Relaxed structures: PbZnS2

In PbZnS2, every Zn atom was replaced by Mg, Cd or Hg. Each began in the structure of PbZnS2, and the atoms and the lattice relaxed within its symmetry.

PbMgS2 (P3m1), relaxed in PBEsol (VASP):
{"group": "P3m1", "cell": {"a": 3.896, "c": 19.612}, "sites": [["Mg", "1a", 0, 0, 0.0896], ["Mg", "1b", "1/3", "2/3", 0.2372], ["Mg", "1b", "1/3", "2/3", 0.7566], ["Pb", "1a", 0, 0, 0.5898], ["Pb", "1c", "2/3", "1/3", 0.4035], ["Pb", "1c", "2/3", "1/3", 0.9234], ["S", "1a", 0, 0, 0.3076], ["S", "1a", 0, 0, 0.8275], ["S", "1b", "1/3", "2/3", 0.0191], ["S", "1b", "1/3", "2/3", 0.4967], ["S", "1c", "2/3", "1/3", 0.1634], ["S", "1c", "2/3", "1/3", 0.6858]]}

PbCdS2 (P3m1), relaxed in PBEsol (VASP):
{"group": "P3m1", "cell": {"a": 3.994, "c": 19.579}, "sites": [["Cd", "1a", 0, 0, 0.0877], ["Cd", "1b", "1/3", "2/3", 0.2405], ["Cd", "1b", "1/3", "2/3", 0.7551], ["Pb", "1a", 0, 0, 0.5884], ["Pb", "1c", "2/3", "1/3", 0.4064], ["Pb", "1c", "2/3", "1/3", 0.9219], ["S", "1a", 0, 0, 0.3148], ["S", "1a", 0, 0, 0.8294], ["S", "1b", "1/3", "2/3", 0.0134], ["S", "1b", "1/3", "2/3", 0.4976], ["S", "1c", "2/3", "1/3", 0.1641], ["S", "1c", "2/3", "1/3", 0.6807]]}

PbHgS2 (P3m1), unstable to distortion according to a learned potential, relaxed in PBEsol (VASP):
{"group": "P3m1", "cell": {"a": 4.037, "c": 19.421}, "sites": [["Hg", "1a", 0, 0, 0.0875], ["Hg", "1b", "1/3", "2/3", 0.2406], ["Hg", "1b", "1/3", "2/3", 0.7549], ["Pb", "1a", 0, 0, 0.5882], ["Pb", "1c", "2/3", "1/3", 0.4067], ["Pb", "1c", "2/3", "1/3", 0.9217], ["S", "1a", 0, 0, 0.3186], ["S", "1a", 0, 0, 0.8306], ["S", "1b", "1/3", "2/3", 0.0101], ["S", "1b", "1/3", "2/3", 0.4982], ["S", "1c", "2/3", "1/3", 0.1643], ["S", "1c", "2/3", "1/3", 0.6786]]}

PbCdS2 (P3m1), held on the lattice of PbZnS2, relaxed in PBEsol (VASP):
{"group": "P3m1", "cell": {"a": 3.821, "c": 19.318}, "sites": [["Cd", "1a", 0, 0, 0.0879], ["Cd", "1b", "1/3", "2/3", 0.2402], ["Cd", "1b", "1/3", "2/3", 0.7551], ["Pb", "1a", 0, 0, 0.5884], ["Pb", "1c", "2/3", "1/3", 0.4063], ["Pb", "1c", "2/3", "1/3", 0.922], ["S", "1a", 0, 0, 0.3147], ["S", "1a", 0, 0, 0.8295], ["S", "1b", "1/3", "2/3", 0.0135], ["S", "1b", "1/3", "2/3", 0.4976], ["S", "1c", "2/3", "1/3", 0.1641], ["S", "1c", "2/3", "1/3", 0.6807]]}
